Crystal record: BaSrPt10 (P6/mmm)

This crystal was built from BaPt5 (P6/mmm) by replacing 50% of the Ba by Sr in an ordered pattern.

The geometry is from PBE (VASP, 520 eV cutoff) under symmetry constraints. Values from the machine-learned potential MACE-MPA-0 and rSCAN (VASP) follow a separate relaxation.

Computing times, on virtual CPUs of a shared server
Method | k-points | One run
PBE (VASP) | 7×7×4 | 2.9 min on 2 CPUs
rSCAN (VASP) | 7×7×4 | 2.1 min on 8 CPUs
MACE-MPA-0 | n/a | under 1 s on 1 CPU
One run is the wall time to compute the 12-atom cell from scratch, at fixed geometry with those k-points, plus any analysis of its bands, orbitals and charges, which differs between methods.

The density of states is a broadened average over interpolated bands, and can be 20% or more from the value at the Fermi level itself.

Property | Method and value
Formation energy (eV/atom) | PBE gives −0.513, MACE-MPA-0 gives −0.513
Volume per atom (Å³) | PBE gives 19.41, MACE-MPA-0 gives 19.58, rSCAN gives 19.08
Bulk modulus (GPa) | MACE-MPA-0 gives 161
Density of states within 0.4 eV of E_F (states/eV per atom) | PBE gives 0.74, rSCAN gives 0.67

It has no band gap in PBE, and the states at the Fermi level are mainly Pt d.

At 0 K, MACE-MPA-0 finds no imaginary vibration in a supercell of 48 atoms. Its PBE energy of mixing from BaPt5 and SrPt5 in the P6/mmm structure is +3 meV/atom.

The crystal is hexagonal (P6/mmm). Its primitive cell in POSCAR format:
BaSrPt10
1.0
5.5397 0 0
-2.7698 4.7975 0
0 0 8.7642
Sr Ba Pt
1 1 10
Direct
0 0 0
0 0 0.5
0.3333 0.6667 0
0.3333 0.6667 0.5
0.6667 0.3333 0
0.6667 0.3333 0.5
0.5 0 0.2489
0.5 0 0.7511
0.5 0.5 0.2489
0.5 0.5 0.7511
0 0.5 0.2489
0 0.5 0.7511